Relaxed structures: InAlSb2

One point defect at a time was put into InAlSb2: Al vacancy; In vacancy; Al-on-Sb antisite. The perfect cell has 32 atoms. Its lattice was held, and the atoms relaxed.

A neutral Al vacancy in InAlSb2 (P-4m2), 32-atom cell, relaxed in r2SCAN (VASP):
{"group": "I-42m", "cell": {"a": 12.722, "c": 12.738}, "sites": [["Al", "2b", 0, 0, 0.5], ["Al", "4c", 0, 0.5, 0], ["Al", "8i", 0.2488, 0.2488, 0.4972], ["In", "16j", 0.0039, 0.2451, 0.7589], ["Sb", "8i", 0.1175, 0.1175, 0.9034], ["Sb", "8i", 0.1233, 0.1233, 0.3782], ["Sb", "16j", 0.1242, 0.3721, 0.618]]}

A neutral Al vacancy in InAlSb2 (P-4m2), 32-atom cell, relaxed in PBEsol (VASP):
{"group": "I-42m", "cell": {"a": 12.682, "c": 12.663}, "sites": [["Al", "2b", 0, 0, 0.5], ["Al", "4c", 0, 0.5, 0], ["Al", "8i", 0.2491, 0.2491, 0.9954], ["In", "16j", 0.0055, 0.2437, 0.7601], ["Sb", "8i", 0.1119, 0.1119, 0.908], ["Sb", "8i", 0.1239, 0.1239, 0.3777], ["Sb", "16j", 0.1246, 0.3717, 0.6186]]}

A neutral In vacancy in InAlSb2 (P-4m2), 32-atom cell, spin-polarized, relaxed in r2SCAN (VASP):
{"group": "I-42m", "cell": {"a": 12.722, "c": 12.738}, "sites": [["Al", "16j", 0.0007, 0.2462, 0.7471], ["In", "2b", 0, 0, 0.5], ["In", "4c", 0, 0.5, 0], ["In", "8i", 0.2351, 0.2351, 0.9984], ["Sb", "8i", 0.1035, 0.1035, 0.8675], ["Sb", "8i", 0.1315, 0.1315, 0.3731], ["Sb", "16j", 0.1236, 0.3717, 0.1343]]}

A neutral Al-on-Sb antisite in InAlSb2 (P-4m2), 32-atom cell, relaxed in r2SCAN (VASP):
{"group": "Fmm2", "cell": {"a": 17.991, "b": 17.991, "c": 12.738}, "sites": [["Al", "4a", 0, 0, 0.2276], ["Al", "8d", 0.1233, 0, 0.1263], ["Al", "8d", 0.1257, 0, 0.6274], ["Al", "16e", 0.1241, 0.2488, 0.125], ["In", "8c", 0, 0.111, 0.3752], ["In", "8c", 0, 0.1275, 0.8758], ["In", "16e", 0.2484, 0.1253, 0.3745], ["Sb", "4a", 0, 0, 0.7431], ["Sb", "8b", 0.25, 0.25, 0.2405], ["Sb", "8c", 0, 0.2435, 0.2442], ["Sb", "8d", 0.249, 0, 0.2421], ["Sb", "16e", 0.1242, 0.1246, 0.5101], ["Sb", "16e", 0.1262, 0.1249, 0.007]]}

A neutral Al-on-Sb antisite in InAlSb2 (P-4m2), 32-atom cell, relaxed in PBEsol (VASP):
{"group": "Fmm2", "cell": {"a": 17.935, "b": 17.935, "c": 12.663}, "sites": [["Al", "4a", 0, 0, 0.023], ["Al", "8c", 0, 0.1237, 0.1237], ["Al", "8c", 0, 0.1256, 0.6226], ["Al", "16e", 0.2487, 0.1239, 0.1248], ["In", "8d", 0.1103, 0, 0.875], ["In", "8d", 0.1276, 0, 0.3744], ["In", "16e", 0.1255, 0.2483, 0.8755], ["Sb", "4a", 0, 0, 0.5066], ["Sb", "8b", 0.25, 0.25, 0.0095], ["Sb", "8c", 0, 0.2491, 0.0073], ["Sb", "8d", 0.243, 0, 0.0046], ["Sb", "16e", 0.1247, 0.1241, 0.7403], ["Sb", "16e", 0.1248, 0.1262, 0.2434]]}
